Crystal record: Ba6O5F (C2/m)

The starting structure is a calculated one from the Alexandria database (agm003675285).

How was it computed?
We optimised the atoms and lattice with plane-wave r2SCAN in our DFT code, keeping the symmetry. For comparison we relaxed it with PBEsol (our DFT code) and the machine-learned potential SevenNet-0.

Computing times, on virtual CPUs of a shared AMD EPYC server
Method | k-points | One run
r2SCAN (our DFT code) | 6×6×5 | 2 min on 1 CPU
r2SCAN (VASP) | 6×6×5 | not given
PBEsol (our DFT code) | 6×6×5 | 66 s on 1 CPU
r2SCAN+D3(BJ) (our DFT code) | 6×6×5 | 70 s on 1 CPU
HSE06 (our DFT code) | 6×6×5 | 63 s on 8 CPUs
HISS (our DFT code) | 6×6×5 | 97 s on 8 CPUs
SevenNet-0 | n/a | under 1 s on 1 CPU
One run is the wall time to compute the 12-atom cell from scratch, at fixed geometry with those k-points, plus any analysis of its bands, orbitals and charges, which differs between methods.

The density of states is a broadened average over interpolated bands, and can be 20% or more from the value at the Fermi level itself.

Where are the atoms?
data_Ba6O5F
_symmetry_space_group_name_H-M 'C2/m'
_symmetry_Int_Tables_number 12
_cell_length_a 6.782
_cell_length_b 11.75
_cell_length_c 6.782
_cell_angle_alpha 90
_cell_angle_beta 109.58
_cell_angle_gamma 90
loop_
_atom_site_label
_atom_site_fract_x
_atom_site_fract_y
_atom_site_fract_z
O1 0 0 0
O2 0 0.3309 0
O3 0 0.166 0.5
F1 0 0.5 0.5
Ba1 0.7587 0 0.2408
Ba2 0.2432 0.1724 0.2468

What does the calculation predict?
Property | r2SCAN | PBEsol | SevenNet-0
Formation energy (eV/atom) | −2.802 | −2.649 | −2.636
Volume per atom (Å³) | 21.21 | 20.56 | 22.65
Bulk modulus (GPa) | n/a | 73 | 57
Density of states within 0.4 eV of E_F (states/eV per atom) | 0.18 | 0.18 | n/a
Shear modulus (GPa) | n/a | 35 | 27
Debye temperature from elasticity (K) | n/a | 288 | 258
Highest phonon at Γ (cm⁻¹) | n/a | 331 | 291

It has no band gap in r2SCAN, and the states at the Fermi level are mainly Ba d. It has none in HSE06 or HISS either.

What is known of its stability?
At 0 K, PBEsol finds no imaginary vibration at the zone centre.